Relaxed structures: Ti4Pt4GeSi3

In Ti4Pt4GeSi3, one Si atom in 6 (site 2 of 2) was replaced by As, Sb or Pb. All runs used one cell of 24 atoms, in which the atoms and the lattice relaxed.

Ti4Pt4GeSi3 (I-42m), relaxed in LDA+SOC (our DFT code):
{"group": "I-42m", "cell": {"a": 5.814, "c": 11.629}, "sites": [["Ge", "2b", 0, 0, 0.5], ["Pt", "8i", 0.2455, 0.2455, 0.8734], ["Si", "2a", 0, 0, 0], ["Si", "4d", 0, 0.5, 0.25], ["Ti", "4c", 0, 0.5, 0], ["Ti", "4e", 0, 0, 0.2509]]}

Ti4Pt4GeSi3 (I-42m), relaxed in HISS (our DFT code):
{"group": "I-42m", "cell": {"a": 5.849, "c": 11.704}, "sites": [["Ge", "2b", 0, 0, 0.5], ["Pt", "8i", 0.2459, 0.2459, 0.8735], ["Si", "2a", 0, 0, 0], ["Si", "4d", 0, 0.5, 0.25], ["Ti", "4c", 0, 0.5, 0], ["Ti", "4e", 0, 0, 0.2505]]}

As substituting for Si (site 2 of 2) in Ti4Pt4GeSi3 (I-42m), 1 in 6, relaxed in r2SCAN (our DFT code):
24
Lattice="-2.9511 -2.9511 -5.8971 2.9511 2.9511 -5.8971 5.9041 -5.9041 0" pbc="T T T"
Ge 2.952 -2.952 -11.784
Ti 2.952 -2.952 -8.855
Si 2.953 -5.892 -8.846
Si 0.012 -2.952 -8.846
Si 5.892 -2.953 -8.846
Ti 0 0 -8.816
Si 2.952 -0.012 -8.846
Pt 4.397 -4.397 -7.387
Pt 1.507 -1.507 -7.387
Ti 2.952 -5.883 -5.897
Ti 0.021 -2.952 -5.897
Si 2.952 -2.952 -5.896
Ti 5.883 -2.952 -5.897
Ge 0 0 -5.912
Ti 2.952 -0.021 -5.897
Pt 1.503 -4.401 -4.407
Pt -1.473 -1.473 -4.371
Pt 4.401 -1.503 -4.407
Pt 1.473 1.473 -4.371
Ti 0 0 -2.977
Ti 2.952 -2.952 -2.942
Pt 4.424 -4.424 -1.524
Pt 1.48 -1.48 -1.524
As 0 0 0.001

As substituting for Si (site 2 of 2) in Ti4Pt4GeSi3 (I-42m), 1 in 6, relaxed in PBEsol (VASP):
24
Lattice="-2.936 -2.936 -5.8751 2.936 2.936 -5.8751 5.8697 -5.8697 0" pbc="T T T"
Ge 2.935 -2.935 -11.742
As 0 0 -11.747
Si 2.934 -5.859 -8.812
Si 0.011 -2.936 -8.812
Ti 2.935 -2.935 -8.824
Si 5.859 -2.934 -8.812
Ti 0 0 -8.785
Si 2.936 -0.011 -8.812
Pt 4.375 -4.375 -7.359
Pt 1.495 -1.495 -7.359
Ti 2.933 -5.852 -5.876
Ti 0.018 -2.937 -5.876
Si 2.935 -2.935 -5.875
Ti 5.852 -2.933 -5.876
Ge 0 0 -5.884
Ti 2.937 -0.018 -5.876
Pt 1.492 -4.377 -4.392
Pt -1.467 -1.467 -4.358
Pt 4.377 -1.492 -4.392
Pt 1.467 1.467 -4.358
Ti 0 0 -2.964
Ti 2.935 -2.935 -2.933
Pt 4.401 -4.401 -1.516
Pt 1.468 -1.468 -1.516

As substituting for Si (site 2 of 2) in Ti4Pt4GeSi3 (I-42m), 1 in 6, relaxed in LDA+SOC (our DFT code):
24
Lattice="-2.913 -2.913 -5.8303 2.913 2.913 -5.8303 5.824 -5.824 0" pbc="T T T"
Ge 2.912 -2.912 -11.653
As 0 0 -11.657
Ti 2.912 -2.912 -8.758
Si 2.911 -5.814 -8.745
Si 0.01 -2.913 -8.745
Si 5.814 -2.911 -8.745
Ti 0 0 -8.718
Si 2.913 -0.01 -8.745
Pt 4.342 -4.342 -7.303
Pt 1.482 -1.482 -7.303
Ti 2.911 -5.807 -5.831
Ti 0.017 -2.914 -5.831
Si 2.912 -2.912 -5.831
Ti 5.807 -2.911 -5.831
Ge 0 0 -5.838
Ti 2.914 -0.017 -5.831
Pt 1.48 -4.344 -4.36
Pt 4.344 -1.48 -4.36
Pt -1.456 -1.456 -4.326
Pt 1.456 1.456 -4.326
Ti 2.912 -2.912 -2.91
Ti 0 0 -2.94
Pt 4.368 -4.368 -1.502
Pt 1.456 -1.456 -1.502

Sb substituting for Si (site 2 of 2) in Ti4Pt4GeSi3 (I-42m), 1 in 6, relaxed in r2SCAN (our DFT code):
24
Lattice="-2.9661 -2.9661 -5.9325 2.9661 2.9661 -5.9325 5.932 -5.932 0" pbc="T T T"
Ge 2.966 -2.966 -11.859
Sb 0 0 -11.86
Si 2.959 -5.919 -8.899
Si 0.013 -2.973 -8.899
Ti 2.966 -2.966 -8.918
Si 5.919 -2.959 -8.899
Si 2.973 -0.013 -8.899
Ti 0 0 -8.836
Pt 4.415 -4.415 -7.434
Pt 1.517 -1.517 -7.434
Ti 2.963 -5.882 -5.933
Ti 0.05 -2.969 -5.933
Si 2.966 -2.966 -5.936
Ti 5.882 -2.963 -5.933
Ti 2.969 -0.05 -5.933
Ge 0 0 -5.936
Pt 1.506 -4.426 -4.439
Pt -1.456 -1.456 -4.365
Pt 4.426 -1.506 -4.439
Pt 1.456 1.456 -4.365
Ti 2.966 -2.966 -2.989
Ti 0 0 -2.988
Pt 4.413 -4.413 -1.557
Pt 1.519 -1.519 -1.557

Sb substituting for Si (site 2 of 2) in Ti4Pt4GeSi3 (I-42m), 1 in 6, relaxed in PBEsol (VASP):
24
Lattice="-2.9512 -2.9512 -5.9063 2.9512 2.9512 -5.9063 5.8997 -5.8997 0" pbc="T T T"
Ge 2.95 -2.95 -11.806
Sb 0 0 -11.808
Si 2.943 -5.886 -8.859
Si 0.013 -2.957 -8.859
Ti 2.95 -2.95 -8.879
Si 5.886 -2.943 -8.859
Si 2.957 -0.013 -8.859
Ti 0 0 -8.799
Pt 4.393 -4.393 -7.401
Pt 1.507 -1.507 -7.401
Ti 2.947 -5.853 -5.908
Ti 0.047 -2.953 -5.908
Si 2.95 -2.95 -5.91
Ti 5.853 -2.947 -5.908
Ge 0 0 -5.909
Ti 2.953 -0.047 -5.908
Pt 1.496 -4.403 -4.421
Pt 4.403 -1.496 -4.421
Pt -1.449 -1.449 -4.347
Pt 1.449 1.449 -4.347
Ti 2.95 -2.95 -2.978
Ti 0 0 -2.972
Pt 4.39 -4.39 -1.549
Pt 1.51 -1.51 -1.549

Sb substituting for Si (site 2 of 2) in Ti4Pt4GeSi3 (I-42m), 1 in 6, relaxed in LDA+SOC (our DFT code):
24
Lattice="-2.9282 -2.9282 -5.8618 2.9282 2.9282 -5.8618 5.8537 -5.8537 0" pbc="T T T"
Ge 2.927 -2.927 -11.717
Sb 0 0 -11.718
Si 2.919 -5.84 -8.792
Si 0.013 -2.934 -8.792
Ti 2.927 -2.927 -8.813
Si 5.84 -2.919 -8.792
Si 2.934 -0.013 -8.792
Ti 0 0 -8.733
Pt 4.36 -4.36 -7.345
Pt 1.494 -1.494 -7.345
Ti 2.924 -5.809 -5.863
Ti 0.045 -2.929 -5.863
Si 2.927 -2.927 -5.866
Ti 5.809 -2.924 -5.863
Ge 0 0 -5.864
Ti 2.929 -0.045 -5.863
Pt 1.484 -4.37 -4.389
Pt 4.37 -1.484 -4.389
Pt -1.437 -1.437 -4.314
Pt 1.437 1.437 -4.314
Ti 2.927 -2.927 -2.956
Ti 0 0 -2.948
Pt 4.355 -4.355 -1.536
Pt 1.499 -1.499 -1.536

Pb substituting for Si (site 2 of 2) in Ti4Pt4GeSi3 (I-42m), 1 in 6, relaxed in r2SCAN (our DFT code):
24
Lattice="-2.969 -2.969 -5.9512 2.969 2.969 -5.9512 5.9356 -5.9356 0" pbc="T T T"
Pb 0 0 -11.888
Ti 2.968 -2.968 -8.95
Ti 0 0 -8.866
Pt 4.419 -4.419 -7.459
Pt 1.517 -1.517 -7.459
Ti 2.966 -5.897 -5.954
Ti 0.039 -2.97 -5.954
Si 2.968 -2.968 -5.965
Ti 5.897 -2.966 -5.954
Ti 2.97 -0.039 -5.954
Ge 0 0 -5.939
Pt 1.501 -4.434 -4.466
Pt 4.434 -1.501 -4.466
Pt -1.435 -1.435 -4.344
Pt 1.435 1.435 -4.344
Si 2.958 -5.926 -2.976
Si 0.01 -2.977 -2.976
Ti 2.968 -2.968 -3.03
Si 5.926 -2.958 -2.976
Ti 0 0 -2.957
Si 2.977 -0.01 -2.976
Pt 4.389 -4.389 -1.584
Pt 1.547 -1.547 -1.584
Ge 2.968 -2.968 -0.006

Pb substituting for Si (site 2 of 2) in Ti4Pt4GeSi3 (I-42m), 1 in 6, relaxed in PBEsol (VASP):
24
Lattice="-2.9546 -2.9546 -5.9224 2.9546 2.9546 -5.9224 5.9059 -5.9059 0" pbc="T T T"
Pb 0 0 -11.831
Si 2.943 -5.895 -8.884
Si 0.011 -2.963 -8.884
Ti 2.953 -2.953 -8.907
Si 5.895 -2.943 -8.884
Si 2.963 -0.011 -8.884
Ti 0 0 -8.825
Pt 4.398 -4.398 -7.423
Pt 1.508 -1.508 -7.423
Ti 2.951 -5.87 -5.925
Ti 0.036 -2.954 -5.925
Si 2.953 -2.953 -5.935
Ti 5.87 -2.951 -5.925
Ge 0 0 -5.913
Ti 2.954 -0.036 -5.925
Pt 1.493 -4.413 -4.445
Pt 4.413 -1.493 -4.445
Pt -1.427 -1.427 -4.323
Pt 1.427 1.427 -4.323
Ti 2.953 -2.953 -3.016
Ti 0 0 -2.94
Pt 4.366 -4.366 -1.576
Pt 1.54 -1.54 -1.576
Ge 2.953 -2.953 -0.002

Pb substituting for Si (site 2 of 2) in Ti4Pt4GeSi3 (I-42m), 1 in 6, relaxed in LDA+SOC (our DFT code):
24
Lattice="-2.9311 -2.9311 -5.8757 2.9311 2.9311 -5.8757 5.8595 -5.8595 0" pbc="T T T"
Pb 0 0 -11.738
Si 2.919 -5.848 -8.814
Si 0.011 -2.94 -8.814
Ti 2.93 -2.93 -8.837
Si 5.848 -2.919 -8.814
Ti 0 0 -8.757
Si 2.94 -0.011 -8.814
Pt 4.364 -4.364 -7.364
Pt 1.496 -1.496 -7.364
Ti 2.929 -5.826 -5.878
Ti 0.033 -2.93 -5.878
Si 2.93 -2.93 -5.889
Ti 5.826 -2.929 -5.878
Ge 0 0 -5.867
Ti 2.93 -0.033 -5.878
Pt 1.481 -4.378 -4.411
Pt 4.378 -1.481 -4.411
Pt -1.415 -1.415 -4.289
Pt 1.415 1.415 -4.289
Ti 2.93 -2.93 -2.992
Ti 0 0 -2.915
Pt 4.332 -4.332 -1.563
Pt 1.528 -1.528 -1.563
Ge 2.93 -2.93 -0.002

Pb substituting for Si (site 2 of 2) in Ti4Pt4GeSi3 (I-42m), 1 in 6, relaxed in HISS (our DFT code):
24
Lattice="-2.9493 -2.9493 -5.9121 2.9493 2.9493 -5.9121 5.8965 -5.8965 0" pbc="T T T"
Pb 0 0 -11.812
Ti 2.948 -2.948 -8.889
Ti 0 0 -8.812
Pt 4.393 -4.393 -7.407
Pt 1.504 -1.504 -7.407
Ti 2.945 -5.858 -5.914
Ti 0.038 -2.952 -5.914
Si 2.948 -2.948 -5.924
Ti 5.858 -2.945 -5.914
Ge 0 0 -5.901
Ti 2.952 -0.038 -5.914
Pt 1.489 -4.407 -4.439
Pt 4.407 -1.489 -4.439
Pt -1.426 -1.426 -4.323
Pt 1.426 1.426 -4.323
Si 2.94 -5.886 -2.956
Si 0.01 -2.957 -2.956
Ti 2.948 -2.948 -3.006
Si 5.886 -2.94 -2.956
Si 2.957 -0.01 -2.956
Ti 0 0 -2.94
Pt 4.362 -4.362 -1.566
Pt 1.535 -1.535 -1.566
Ge 2.948 -2.948 -0.005
